Computed properties of V3Ge2Sn (P3m1)

V3Ge2Sn was built from Si3Ge2Sn (P3m1; itself made from Ge by substitution) by replacing Si by V.

Structure relaxed by r2SCAN in our DFT code.

Computing times, on virtual CPUs of a shared AMD EPYC server
Method | k-points | One run
r2SCAN (our DFT code) | 8×8×2 | 3.3 min on 1 CPU
r2SCAN (our DFT code, second run) | 8×8×2 | 2.3 min on 1 CPU
mBEEF (VASP) | 8×8×2 | not given
HSE06 (VASP) | 5×5×1 | not given
PBEsol+DMFT (w2dynamics) | 10×10×2 | not given
One run is the wall time to compute the 12-atom cell from scratch, at fixed geometry with those k-points, plus any analysis of its bands, orbitals and charges, which differs between methods. DMFT's k-points and times are for primitive cells, which can have fewer atoms, and one run covers its bands and all the iterations of its loop.

An atom moved by 1.5 Å as the cell relaxed, so its bonds may not be those that it was built with. A machine-learned potential finds that this structure, once disturbed, distorts and gains at least 275 meV per atom. r2SCAN tends to overstate a metal's moments. Bulk V3Ge2Sn was computed with parallel spins. At its relaxed geometry under PBEsol, the lower of two antiparallel starts ends within 15 meV per magnetic atom, so the true order is left open.

The crystal is trigonal (P3m1). Its primitive cell in extended XYZ format, in Å:
12
Lattice="4.0201 0 0 -2.01 3.4815 0 0 0 16.9944" pbc="T T T"
V 0 2.321 4.026
V 2.01 1.16 2.88
V 2.01 1.16 5.884
V 0 0 4.647
V 0 2.321 11.399
V 0 0 14.564
Ge 0 0 0.263
Ge 0 2.321 1.472
Ge 0 0 7.199
Ge 2.01 1.16 15.475
Sn 0 2.321 8.6
Sn 2.01 1.16 12.811

Property | r2SCAN

r2SCAN in the program GPAW has no result, as it didn't converge within the allowed steps. The hybrid HSE06 in our DFT code has no result, as its electronic state failed the program's own checks. Dynamical mean-field theory (PBEsol+DMFT in w2dynamics; U = 4.9 eV and J = 0.64 eV on V d) describes the paramagnet at 600 K. Such results depend on U and J. The paramagnet is a metal whose carriers scatter off the localised d electrons of V, so no mass enhancement is given. It has unscreened d moments of up to 3.4 μB.

In r2SCAN it is unstable against its elements.